Zn2Sn2AsBi2Sb (P1)

This crystal was built from Zn2Sn2AsSb3 (C2) by replacing 66.7% of the Sb by Bi in an ordered pattern.

Method
r2SCAN: meta-GGA DFT, gave the structure
PBEsol: plane-wave DFT, relaxed for itself
SevenNet-l3i5: machine-learned potential, relaxed for itself

Computing times, on virtual CPUs of a shared Intel Xeon server
Method | k-points | One run
r2SCAN | 6×6×6 | 3.3 min on 2 CPUs
PBEsol | 6×6×6 | 3.4 min on 1 CPU
HSE06 | 6×6×6 | 2.5 min on 8 CPUs
HISS | 6×6×6 | 3.1 min on 8 CPUs
SevenNet-l3i5 | n/a | under 1 s on 1 CPU
One run is the wall time to compute the 8-atom cell from scratch, at fixed geometry with those k-points, plus any analysis of its bands, orbitals and charges, which differs between methods.

The density of states is a broadened average over interpolated bands, and can be 20% or more from the value at the Fermi level itself.

Structure
The crystal is triclinic (P1). Its primitive cell in POSCAR format:
Zn2Sn2AsBi2Sb
1.0
7.0336 -3.1514 0.0103
7.0368 3.1587 0.0067
-2.7935 -0.0046 5.6387
Zn As Sn Bi Sb
2 1 2 2 1
Direct
0.1092 0.127 0.8352
0.9004 0.8605 0.1553
0.2202 0.7809 0.5059
0.5917 0.6532 0.3859
0.3501 0.407 0.6227
0.7656 0.2334 0.0061
0.4815 0.0196 0.2137
0.9809 0.5187 0.7752

Stability
At 0 K, r2SCAN finds no imaginary vibration at the zone centre.

Properties
Property | r2SCAN | PBEsol | SevenNet-l3i5
Formation energy (eV/atom) | −0.055 | 0.024 | −0.020
Volume per atom (Å³) | 31.31 | 30.80 | 32.48
Bulk modulus (GPa) | n/a | n/a | 38
Density of states within 0.4 eV of E_F (states/eV per atom) | 0.06 | 0.10 | n/a

It has no band gap in r2SCAN.